Relaxed structures: Hf3TiN4

In Hf3TiN4, one N atom in 16 (next to 4 Hf and 2 Ti) was replaced by C, O or P. All runs used one cell of 32 atoms, in which the atoms and the lattice relaxed.

Hf3TiN4 (I4/mmm), relaxed in PBE (Quantum ESPRESSO):
{"group": "I4/mmm", "cell": {"a": 4.485, "c": 8.973}, "sites": [["Hf", "2b", 0, 0, 0.5], ["Hf", "4d", 0, 0.5, 0.25], ["N", "4c", 0, 0.5, 0], ["N", "4e", 0, 0, 0.2494], ["Ti", "2a", 0, 0, 0]]}

C substituting for N (next to 4 Hf and 2 Ti) in Hf3TiN4 (I4/mmm), 1 in 16, relaxed in PBE (Quantum ESPRESSO):
{"group": "Fmmm", "cell": {"a": 8.974, "b": 8.989, "c": 17.983}, "sites": [["C", "4b", 0, 0, 0.5], ["Hf", "8d", 0.25, 0, 0.25], ["Hf", "8h", 0, 0.2492, 0.5], ["Hf", "8i", 0, 0, 0.1242], ["Hf", "8i", 0, 0, 0.3754], ["Hf", "16j", 0.25, 0.25, 0.1252], ["N", "4a", 0, 0, 0], ["N", "8e", 0.25, 0.25, 0], ["N", "8f", 0.25, 0.25, 0.25], ["N", "8i", 0, 0, 0.2491], ["N", "16m", 0, 0.249, 0.1254], ["N", "16n", 0.2492, 0, 0.125], ["Ti", "8c", 0, 0.25, 0.25], ["Ti", "8g", 0.2404, 0, 0.5]]}

O substituting for N (next to 4 Hf and 2 Ti) in Hf3TiN4 (I4/mmm), 1 in 16, relaxed in PBE (Quantum ESPRESSO):
{"group": "Fmmm", "cell": {"a": 8.973, "b": 8.993, "c": 17.943}, "sites": [["Hf", "8c", 0, 0.25, 0.25], ["Hf", "8g", 0.2429, 0, 0], ["Hf", "8i", 0, 0, 0.1265], ["Hf", "8i", 0, 0, 0.3704], ["Hf", "16j", 0.25, 0.25, 0.1244], ["N", "4a", 0, 0, 0], ["N", "8e", 0.25, 0.25, 0], ["N", "8f", 0.25, 0.25, 0.25], ["N", "8i", 0, 0, 0.2504], ["N", "16m", 0, 0.2485, 0.3763], ["N", "16n", 0.2483, 0, 0.375], ["O", "4b", 0, 0, 0.5], ["Ti", "8d", 0.25, 0, 0.25], ["Ti", "8h", 0, 0.2309, 0]]}

P substituting for N (next to 4 Hf and 2 Ti) in Hf3TiN4 (I4/mmm), 1 in 16, relaxed in PBE (Quantum ESPRESSO):
{"group": "Fmmm", "cell": {"a": 9.027, "b": 9.095, "c": 18.194}, "sites": [["Hf", "8d", 0.25, 0, 0.25], ["Hf", "8h", 0, 0.2341, 0], ["Hf", "8i", 0, 0, 0.1266], ["Hf", "8i", 0, 0, 0.3658], ["Hf", "16j", 0.25, 0.25, 0.1245], ["N", "4a", 0, 0, 0], ["N", "8e", 0.25, 0.25, 0], ["N", "8f", 0.25, 0.25, 0.25], ["N", "8i", 0, 0, 0.2468], ["N", "16m", 0, 0.249, 0.1262], ["N", "16n", 0.249, 0, 0.1262], ["P", "4b", 0, 0, 0.5], ["Ti", "8c", 0, 0.25, 0.25], ["Ti", "8g", 0.2331, 0, 0]]}

P substituting for N (next to 4 Hf and 2 Ti) in Hf3TiN4 (I4/mmm), 1 in 16, relaxed in r2SCAN (VASP):
{"group": "Fmmm", "cell": {"a": 8.976, "b": 9.042, "c": 18.096}, "sites": [["Hf", "8d", 0.25, 0, 0.25], ["Hf", "8h", 0, 0.2338, 0], ["Hf", "8i", 0, 0, 0.1267], ["Hf", "8i", 0, 0, 0.3658], ["Hf", "16j", 0.25, 0.25, 0.1243], ["N", "4a", 0, 0, 0], ["N", "8e", 0.25, 0.25, 0], ["N", "8f", 0.25, 0.25, 0.25], ["N", "8i", 0, 0, 0.2468], ["N", "16m", 0, 0.2489, 0.1257], ["N", "16n", 0.2489, 0, 0.1269], ["P", "4b", 0, 0, 0.5], ["Ti", "8c", 0, 0.25, 0.25], ["Ti", "8g", 0.2333, 0, 0]]}
